Relaxed structures: IrS2

Films of IrS2 with (001) faces were cut to different thicknesses. Each has the bulk's composition, and bare surfaces. The in-plane lattice was held at the bulk's, and all atoms relaxed.

The (001) surface of IrS2 (Pa-3), 5.7 Å film, relaxed in PBEsol (Quantum ESPRESSO):
12
Lattice="5.6724 0 0 0 5.6724 0 0 0 17.3324" pbc="T T F"
S 4.947 0.706 6.601
S 3.562 3.542 6.601
Ir 5.622 2.805 7.363
Ir 2.886 5.642 7.363
S 2.17 2.161 7.77
S 0.666 4.997 7.77
S 5.006 2.161 9.562
S 3.502 4.997 9.562
Ir 2.786 2.805 9.97
Ir 0.05 5.642 9.97
S 2.11 0.706 10.732
S 0.726 3.542 10.732

The (001) surface of IrS2 (Pa-3), 8.5 Å film, relaxed in PBEsol (Quantum ESPRESSO):
18
Lattice="5.6724 0 0 0 5.6724 0 0 0 20.1686" pbc="T T F"
S 4.949 0.785 6.565
S 3.559 3.621 6.565
Ir 2.908 0.046 7.353
Ir 5.601 2.882 7.353
S 2.182 2.26 7.788
S 0.655 5.096 7.788
S 5.015 2.192 9.452
S 3.494 5.028 9.452
Ir 0 0 10.084
Ir 2.836 2.836 10.084
S 2.179 0.645 10.717
S 0.657 3.481 10.717
S 5.018 0.576 12.38
S 3.491 3.412 12.38
Ir 0.072 2.79 12.816
Ir 2.765 5.626 12.816
S 2.113 2.051 13.604
S 0.723 4.887 13.604

The (001) surface of IrS2 (Pa-3), 11.3 Å film, relaxed in PBEsol (Quantum ESPRESSO):
24
Lattice="5.6724 0 0 0 5.6724 0 0 0 23.0048" pbc="T T F"
S 4.947 0.741 6.561
S 3.561 3.577 6.561
Ir 2.899 0.019 7.35
Ir 5.61 2.856 7.35
S 2.181 2.205 7.776
S 0.655 5.041 7.776
S 4.981 2.112 9.422
S 3.528 4.948 9.422
Ir 2.856 2.797 10.129
Ir 5.653 5.633 10.129
S 2.158 0.635 10.747
S 0.678 3.471 10.747
S 4.994 0.635 12.258
S 3.514 3.471 12.258
Ir 0.02 2.797 12.876
Ir 2.816 5.633 12.876
S 2.145 2.112 13.582
S 0.691 4.948 13.582
S 5.017 2.205 15.229
S 3.492 5.041 15.229
Ir 0.063 0.019 15.655
Ir 2.774 2.856 15.655
S 2.111 0.741 16.444
S 0.725 3.577 16.444
